Mn3Co (Pm-3n)

Mn3Co was built from Cr3Ir (Pm-3n) by replacing Cr by Mn, then replacing Ir by Co.

How was it computed?
We optimised the atoms and lattice with plane-wave r2SCAN in our DFT code, keeping the symmetry. For comparison we relaxed it with the hybrid HSE06 (our DFT code) and PBEsol (our DFT code).

Computing times, on virtual CPUs of a shared AMD EPYC server
Method | k-points | One run
r2SCAN (our DFT code) | 8×8×8 | 29 s on 1 CPU
PBEsol (our DFT code) | 8×8×8 | 15 s on 1 CPU
OFR2 (VASP) | 8×8×8 | not given
LAK (VASP) | 8×8×8 | not given
HSE06 (our DFT code) | 7×7×7 | 43 s on 4 CPUs
PBEsol+DMFT (w2dynamics) | 14×14×14 | not given
One run is the wall time to compute the 8-atom cell from scratch, at fixed geometry with those k-points, plus any analysis of its bands, orbitals and charges, which differs between methods. DMFT's k-points and times are for primitive cells, which can have fewer atoms, and one run covers its bands and all the iterations of its loop.

The properties listed below are for a state with no moment on Co or Mn. The formation energy's elemental references include antiferromagnetic fcc Mn. HSE06 tends to make a metal's bands too wide and its moments too large, so a GGA is often nearer to measurement. The density of states is a broadened average over interpolated bands, and can be 20% or more from the value at the Fermi level itself. A review of the runs doubts the volume per atom, density of states, formation energy and bulk modulus from r2SCAN (our DFT code), HSE06 (our DFT code) and LAK (VASP), as a missing or small moment may come from starting with too little spin, or none.

Where are the atoms?
The crystal is cubic (Pm-3n). Its primitive cell in JSON:
{"lattice_angstrom": [[4.3549, 0.0, 0.0], [0.0, 4.3549, 0.0], [0.0, 0.0, 4.3549]], "species": ["Mn", "Mn", "Mn", "Mn", "Mn", "Mn", "Co", "Co"], "fractional": [[0.25, 0.0, 0.5], [0.75, 0.0, 0.5], [0.5, 0.75, 0.0], [0.5, 0.25, 0.0], [0.0, 0.5, 0.75], [0.0, 0.5, 0.25], [0.0, 0.0, 0.0], [0.5, 0.5, 0.5]]}

What is known of its stability?
At 0 K, r2SCAN finds no imaginary vibration at the zone centre, though the machine-learned potential MACE-MPA-0 finds it unstable, with imaginary vibration in a supercell of 64 atoms (down to 37i cm⁻¹). In r2SCAN it is unstable against its elements.

What does the calculation predict?
Method | Formation energy (eV/atom) | Volume per atom (Å³) | Bulk modulus (GPa) | Density of states at E_F (states/eV per atom)
r2SCAN | 0.451 | 10.32 | n/a | 1.34
HSE06 | n/a | 10.09 | 324 | 0.72
PBEsol | −0.007 | 10.25 | 308 | 1.38

It has no band gap in r2SCAN, and the states at the Fermi level are mainly Mn d and Co d. It has none in HSE06 either. The machine-learned potential MACE-MPA-0 disagrees on the bulk modulus, giving 144 GPa. Dynamical mean-field theory (PBEsol+DMFT in w2dynamics; U = 7.3 eV and J = 0.88 eV on Co d; U = 6 eV and J = 0.76 eV on Mn d) describes the paramagnet at 600 K. Such results depend on U and J. The paramagnet is a Fermi liquid. It has a mass enhancement of 1.7 and no large unscreened d moment.